PdCoPt3Ni3 (P-4m2)

PdCoPt3Ni3 was modelled from MnCoPt3Ni3 (P-4m2; itself made from Ni3Fe by substitution) by replacing Mn by Pd.

Method
PBEsol: plane-wave DFT (Quantum ESPRESSO), gave the structure
SevenNet-l3i5: machine-learned potential, relaxed for itself
r2SCAN: meta-GGA DFT (VASP), at the PBEsol geometry
LDA: plane-wave DFT (VASP), relaxed for itself

Computing times, on virtual CPUs of a shared server
Method | k-points | One run
PBEsol (Quantum ESPRESSO) | 10×10×5 | 5.2 min on 8 CPUs
LDA (VASP) | 10×10×5 | not given
r2SCAN (VASP) | 10×10×5 | not given
SevenNet-l3i5 | n/a | under 1 s on 1 CPU
One run is the wall time to compute the 8-atom cell from scratch, at fixed geometry with those k-points, plus any analysis of its bands, orbitals and charges, which differs between methods.

The density of states is a broadened average over interpolated bands, and can be 20% or more from the value at the Fermi level itself. The spins were started parallel, and another order may lie lower.

Structure
The crystal is tetragonal (P-4m2). Its primitive cell in POSCAR format:
PdCoPt3Ni3
1.0
3.7189 0 0
0 3.7189 0
0 0 7.4079
Pd Co Ni Pt
1 1 3 3
Direct
0 0 0
0 0 0.5
0.5 0 0.2673
0.5 0.5 0.5
0 0.5 0.7327
0.5 0.5 0
0 0.5 0.2691
0.5 0 0.7309

Properties
Property | PBEsol | SevenNet-l3i5 | r2SCAN | LDA
Formation energy (eV/atom) | −0.049 | −0.086 | n/a | −0.032
Spin moment per atom (μB) | 0.70 | n/a | 0.75 | 0.59
Volume per atom (Å³) | 12.81 | 13.21 | n/a | 12.51
Bulk modulus (GPa) | n/a | 247 | n/a | n/a
Density of states at E_F (states/eV per atom) | 1.17 | n/a | 0.89 | 1.36

It has no band gap in PBEsol, and the states at the Fermi level are mainly Ni d and Pt d.

Stability
At 0 K, SevenNet-l3i5 finds no imaginary vibration in a supercell of 32 atoms.